Relaxed structures: BaMoP2O8

In BaMoP2O8, every Mo atom was replaced by Ge, Sn or W. Each began in the structure of BaMoP2O8, and the atoms and the lattice relaxed within its symmetry.

BaGeP2O8 (C2/m), held on the lattice of BaMoP2O8, relaxed in PBEsol (VASP):
{"group": "C2/m", "cell": {"a": 8.395, "b": 5.267, "c": 7.768, "beta": 94.0}, "sites": [["Ba", "2a", 0, 0, 0], ["Ge", "2c", 0, 0, 0.5], ["O", "4i", 0.183, 0.5, 0.1161], ["O", "4i", 0.2187, 0, 0.561], ["O", "8j", 0.0336, 0.2551, 0.328], ["P", "4i", 0.139, 0.5, 0.3033]]}
